Relaxed structures: Al5InN6

Films of Al5InN6 with (10-10) faces were cut to different thicknesses. Each has the bulk's composition, and bare surfaces. Indices refer to the conventional cell of the ordered crystal (P31m). The in-plane lattice was held at the bulk's, and all atoms relaxed.

The (10-10) surface of Al5InN6 (P31m), 4.8 Å film, relaxed in PBE:
12
Lattice="5.1476 0 0 0 5.5417 0 0 0 16.5457" pbc="T T F"
N 4.434 0.857 6.459
N 1.862 4.611 6.741
Al 2.68 0.686 6.834
Al 0.081 4.819 6.827
N 2.147 1.832 8.273
In 5.105 1.872 8.273
Al 2.526 3.709 8.273
N 4.435 3.891 8.273
Al 2.68 0.686 9.712
Al 0.081 4.819 9.718
N 1.862 4.611 9.805
N 4.434 0.857 10.087

The (10-10) surface of Al5InN6 (P31m), 9.6 Å film, relaxed in PBE:
24
Lattice="5.1476 0 0 0 5.5417 0 0 0 21.345" pbc="T T F"
N 4.431 0.847 6.43
N 1.862 4.64 6.797
Al 0.083 4.825 6.846
Al 2.697 0.698 6.886
In 5.126 1.867 8.184
N 2.163 1.844 8.29
Al 2.554 3.72 8.267
N 4.452 3.888 8.251
Al 2.574 0.877 9.933
N 1.916 4.598 9.889
Al 5.137 4.615 9.888
N 4.48 0.831 10.019
N 4.48 3.601 11.326
Al 2.574 3.648 11.412
N 1.916 1.827 11.455
Al 5.137 1.845 11.457
Al 2.554 0.95 13.078
N 4.452 1.118 13.094
N 2.163 4.615 13.055
In 5.126 4.638 13.161
N 1.862 1.869 14.548
Al 0.083 2.054 14.499
Al 2.697 3.469 14.459
N 4.431 3.618 14.915

The (10-10) surface of Al5InN6 (P31m), 14.4 Å film, relaxed in PBE:
36
Lattice="5.1476 0 0 0 5.5417 0 0 0 26.1443" pbc="T T F"
N 4.429 0.854 6.427
N 1.862 4.648 6.804
Al 0.082 4.832 6.839
Al 2.697 0.704 6.896
In 5.127 1.871 8.181
N 4.452 3.891 8.239
N 2.164 1.85 8.302
Al 2.554 3.727 8.274
Al 2.577 0.882 9.945
N 1.919 4.603 9.9
Al 5.141 4.618 9.869
N 4.485 0.831 10.012
N 4.477 3.588 11.292
Al 2.577 3.656 11.435
N 1.92 1.836 11.481
Al 5.141 1.838 11.459
Al 2.578 0.962 13.072
N 4.48 1.117 13.072
N 2.177 4.607 13.072
In 5.126 4.608 13.072
N 1.92 1.836 14.663
Al 5.141 1.838 14.685
Al 2.577 3.656 14.709
N 4.477 3.588 14.853
N 4.485 0.831 16.132
Al 2.577 0.882 16.199
N 1.919 4.603 16.245
Al 5.141 4.618 16.275
N 2.164 1.85 17.842
Al 2.554 3.727 17.87
N 4.452 3.891 17.905
In 5.127 1.871 17.963
Al 2.697 0.704 19.249
N 1.862 4.648 19.34
Al 0.082 4.832 19.306
N 4.429 0.854 19.717
